Relaxed structures: KLi6BiO6

In KLi6BiO6, every Bi atom was replaced by P or As. Each began in the structure of KLi6BiO6, and the atoms and the lattice relaxed within its symmetry.

KLi6BiO6 (R-3m), relaxed in r2SCAN (VASP):
{"group": "R-3m", "cell": {"a": 8.398, "c": 7.284}, "sites": [["Bi", "3b", 0, 0, 0.5], ["K", "3a", 0, 0, 0], ["Li", "18g", 0, 0.3451, 0.5], ["O", "18h", 0.0851, 0.5426, 0.3224]]}

KLi6BiO6 (R-3m), relaxed in PBEsol (VASP):
{"group": "R-3m", "cell": {"a": 8.422, "c": 7.297}, "sites": [["Bi", "3b", 0, 0, 0.5], ["K", "3a", 0, 0, 0], ["Li", "18g", 0, 0.3443, 0.5], ["O", "18h", 0.0855, 0.5427, 0.323]]}

KLi6BiO6 (R-3m), relaxed in r2SCAN+rVV10 (VASP):
{"group": "R-3m", "cell": {"a": 8.399, "c": 7.289}, "sites": [["Bi", "3b", 0, 0, 0.5], ["K", "3a", 0, 0, 0], ["Li", "18g", 0, 0.3447, 0.5], ["O", "18h", 0.0849, 0.5425, 0.323]]}

KLi6BiO6 (R-3m), relaxed in AM05 (SIESTA):
{"group": "R-3m", "cell": {"a": 8.521, "c": 7.36}, "sites": [["Bi", "3b", 0, 0, 0.5], ["K", "3a", 0, 0, 0], ["Li", "18g", 0, 0.3435, 0.5], ["O", "18h", 0.0836, 0.5418, 0.3231]]}

KLi6PO6 (R-3m), relaxed in PBEsol (VASP):
{"group": "R-3m", "cell": {"a": 7.877, "c": 6.755}, "sites": [["K", "3a", 0, 0, 0], ["Li", "18g", 0, 0.3382, 0.5], ["O", "18h", 0.1064, 0.2127, 0.6505], ["P", "3b", 0, 0, 0.5]]}

KLi6AsO6 (R-3m), relaxed in PBEsol (VASP):
{"group": "R-3m", "cell": {"a": 8.058, "c": 6.93}, "sites": [["As", "3b", 0, 0, 0.5], ["K", "3a", 0, 0, 0], ["Li", "18g", 0, 0.3389, 0.5], ["O", "18h", 0.1092, 0.5546, 0.3212]]}

KLi6AsO6 (R-3m), relaxed in r2SCAN+rVV10 (VASP):
{"group": "R-3m", "cell": {"a": 8.016, "c": 6.907}, "sites": [["As", "3b", 0, 0, 0.5], ["K", "3a", 0, 0, 0], ["Li", "18g", 0, 0.3394, 0.5], ["O", "18h", 0.1098, 0.5549, 0.3208]]}

KLi6AsO6 (R-3m), relaxed in AM05 (SIESTA):
{"group": "R-3m", "cell": {"a": 8.139, "c": 6.977}, "sites": [["As", "3b", 0, 0, 0.5], ["K", "3a", 0, 0, 0], ["Li", "18g", 0, 0.3372, 0.5], ["O", "18h", 0.1084, 0.5542, 0.3221]]}
